Trigonal SbB3N2P2 from first principles

SbB3N2P2 was derived from InAl3N2P2 (P3m1; itself made from InGa3N4 by substitution) by replacing In by Sb, then replacing Al by B.

VASP relaxed the cell in r2SCAN, with PBE PAW potentials (B, N, P, Sb), a 520 eV cutoff, Gaussian smearing of 0.1 eV. A copy was also relaxed with PBEsol (VASP).

Computing times, on virtual CPUs of a shared Intel Xeon server
Method | k-points | One run
r2SCAN (VASP) | 14×14×3 | not given
r2SCAN (GPAW) | 14×14×3 | 2.8 min on 8 CPUs
PBEsol (VASP) | 14×14×3 | not given
r2SCAN+D4 (VASP) | 14×14×3 | not given
MS-B86bl (VASP) | 14×14×3 | not given
HSE06 (VASP) | 14×14×4 | not given
RPA@r2SCAN (VASP) | n/a | not given
One run is the wall time to compute the 8-atom cell from scratch, at fixed geometry with those k-points, plus any analysis of its bands, orbitals and charges, which differs between methods. HSE06 (VASP) takes its exact exchange from every second k-point along each axis. The RPA's time for a cell covers about twenty starts of its program, on the primitive cell and several k-meshes, which count as one run.

A machine-learned potential finds that this structure, once disturbed, distorts and gains at least 280 meV per atom. The formation energy's elemental references include orthorhombic P. The density of states is a broadened average over interpolated bands, and can be 20% or more from the value at the Fermi level itself.

{"space_group": "P3m1 (No. 156)", "abc_angstrom": [2.808, 2.808, 13.467], "angles": [90, 90, 120], "sites": [["N", "1b", 0.3333, 0.6667, 0.3651], ["N", "1b", 0.3333, 0.6667, 0.7305], ["B", "1a", 0, 0, 0.3258], ["B", "1a", 0, 0, 0.7013], ["B", "1b", 0.3333, 0.6667, 0.4805], ["P", "1a", 0, 0, 0.178], ["P", "1a", 0, 0, 0.5477], ["Sb", "1b", 0.3333, 0.6667, 0.9129]]}

Property | r2SCAN | PBEsol
Formation energy (eV/atom) | −0.049 | −0.122
Volume per atom (Å³) | 11.50 | 11.12
Density of states at E_F (states/eV per atom) | 0.12 | 0.14

It has no band gap in r2SCAN, and the states at the Fermi level are mainly P p and Sb p. It has none in HSE06 either. The machine-learned potential MACE-MPA-0 disagrees on the volume per atom, giving 13.10 Å³.

At 0 K, the machine-learned potential MACE-MPA-0 finds it unstable, with imaginary vibration in a supercell of 32 atoms (down to 359i cm⁻¹). The RPA's numerical error is about 5 meV per atom in a crystal with a clear gap and 15 in one without, or at times three times that, so it doesn't resolve smaller differences. In RPA@r2SCAN (VASP), at the r2SCAN geometry, this crystal's formation energy from the elements is −0.022 eV/atom.